Orthorhombic Sr2Pt5Zn5 from first principles

Sr2Pt5Zn5 was built from Sr2Pt5Cd5 (Amm2; itself made from SrAg5 by substitution) by replacing Cd by Zn.

The DFT code relaxed the cell in PBEsol, with the DFT code's soft PAW datasets, plane waves to 420 eV, Gaussian smearing of 0.1 eV. A copy was also relaxed with the machine-learned potential PET-OMAD-S.

Computing times, on virtual CPUs of a shared Intel Xeon (Granite Rapids) server
Method | k-points | One run
PBEsol | 4×7×7 | 1.9 min on 1 CPU
r2SCAN+D3(BJ)+SOC | 4×7×7 | 15 min on 4 CPUs
PET-OMAD-S | n/a | under 1 s on 1 CPU
One run is the wall time to compute the 12-atom cell from scratch, at fixed geometry with those k-points, plus any analysis of its bands, orbitals and charges, which differs between methods.

The density of states is a broadened average over interpolated bands, and can be 20% or more from the value at the Fermi level itself.

Property | Method and value
Formation energy (eV/atom) | PBEsol gives −0.605, PET-OMAD-S gives −0.617
Volume per atom (Å³) | PBEsol gives 17.89, PET-OMAD-S gives 17.85
Bulk modulus (GPa) | PET-OMAD-S gives 114
Density of states within 0.4 eV of E_F (states/eV per atom) | PBEsol gives 0.38

It has no band gap in PBEsol.

At 0 K, PET-OMAD-S finds no imaginary vibration in a supercell of 48 atoms.

The crystal is orthorhombic (Amm2). Its primitive cell in extended XYZ format, in Å:
12
Lattice="8.6866 0 0 0 2.7588 4.4802 0 -2.7588 4.4802" pbc="T T T"
Sr 6.656 0 0.021
Sr 2.031 0 0.021
Zn 4.343 1.318 6.585
Zn 4.343 -1.318 6.585
Zn 6.58 0 3.074
Zn 0 0 4.607
Zn 2.107 0 3.074
Pt 6.476 0 5.932
Pt 4.343 0 4.216
Pt 2.211 0 5.932
Pt 0 -1.378 2.378
Pt 0 1.378 2.378